Relaxed structures: Pb3BiSb5Te12

In a sheet of Pb3BiSb5Te12, every Pb atom was replaced by Ge or Sn. Each began in the structure of Pb3BiSb5Te12, and the atoms and the in-plane lattice relaxed within its symmetry.

A sheet of Ge3BiSb5Te12, relaxed in r2SCAN:
21
Lattice="0 7.432 0 -6.4363 -3.716 0 0 0 23.5919" pbc="T T F"
Te -6.351 -3.667 6.367
Te -4.376 0.049 6.367
Te -2.145 3.617 6.367
Bi -2.145 -1.239 8.115
Sb -4.291 2.477 8.054
Sb 0 2.477 8.054
Te -4.287 -2.475 10.138
Te -2.145 1.235 10.138
Te -0.004 4.957 10.138
Ge -4.255 -0.02 11.831
Ge -0.035 -0.02 11.831
Ge -2.145 3.757 11.831
Te -2.145 -1.239 13.51
Te -4.291 2.477 13.525
Te 0 2.477 13.525
Sb -4.307 -2.487 15.54
Sb -6.42 1.229 15.54
Sb -2.145 1.258 15.54
Te -6.43 -3.712 17.22
Te -4.297 0.004 17.22
Te -2.145 3.709 17.22

A sheet of Ge3BiSb5Te12, relaxed in PBEsol:
21
Lattice="0 7.3367 0 -6.3538 -3.6684 0 0 0 23.5919" pbc="T T F"
Te -6.264 -3.617 6.409
Te -4.326 0.052 6.409
Te -2.118 3.565 6.409
Bi -2.118 -1.223 8.108
Sb -4.236 2.446 8.13
Sb 0 2.446 8.13
Te -4.241 -2.449 10.158
Te -6.348 1.22 10.158
Te -2.118 1.229 10.158
Ge -4.222 -0.008 11.83
Ge -0.014 -0.008 11.83
Ge -2.118 3.684 11.83
Te -2.118 -1.223 13.501
Te -4.236 2.446 13.497
Te 0 2.446 13.497
Sb -4.238 -2.447 15.492
Sb -6.351 1.221 15.492
Sb -2.118 1.226 15.492
Te -6.349 -3.666 17.18
Te -4.24 0.003 17.18
Te -2.118 3.663 17.18

A sheet of Sn3BiSb5Te12, relaxed in r2SCAN:
21
Lattice="0 7.5623 0 -6.5492 -3.7812 0 0 0 24.0603" pbc="T T F"
Te -6.464 -3.732 6.475
Te -4.451 0.049 6.475
Te -2.183 3.683 6.475
Sb -4.366 2.521 8.126
Sb 0 2.521 8.126
Bi -2.183 -1.26 8.165
Te -4.364 -2.519 10.165
Te -2.183 1.258 10.165
Te -0.002 5.043 10.165
Sn -4.352 -0.008 12.065
Sn -0.015 -0.008 12.065
Sn -2.183 3.798 12.065
Te -2.183 -1.26 13.955
Te -4.366 2.521 13.962
Te 0 2.521 13.962
Sb -4.374 -2.525 15.947
Sb -6.541 1.256 15.947
Sb -2.183 1.27 15.947
Te -6.546 -3.779 17.585
Te -4.37 0.002 17.585
Te -2.183 3.777 17.585

A sheet of Sn3BiSb5Te12, relaxed in PBEsol:
21
Lattice="0 7.4661 0 -6.4659 -3.7331 0 0 0 24.0603" pbc="T T F"
Te -6.377 -3.682 6.516
Te -4.399 0.051 6.516
Te -2.155 3.63 6.516
Bi -2.155 -1.244 8.168
Sb -4.311 2.489 8.195
Sb 0 2.489 8.195
Te -4.316 -2.492 10.176
Te -6.46 1.241 10.176
Te -2.155 1.251 10.176
Sn -4.301 -0.005 12.064
Sn -0.009 -0.005 12.064
Sn -2.155 3.744 12.064
Te -4.311 2.489 13.946
Te 0 2.489 13.946
Te -2.155 -1.244 13.953
Sb -4.312 -2.489 15.901
Sb -6.465 1.244 15.901
Sb -2.155 1.245 15.901
Te -6.463 -3.731 17.544
Te -4.314 0.002 17.544
Te -2.155 3.729 17.544
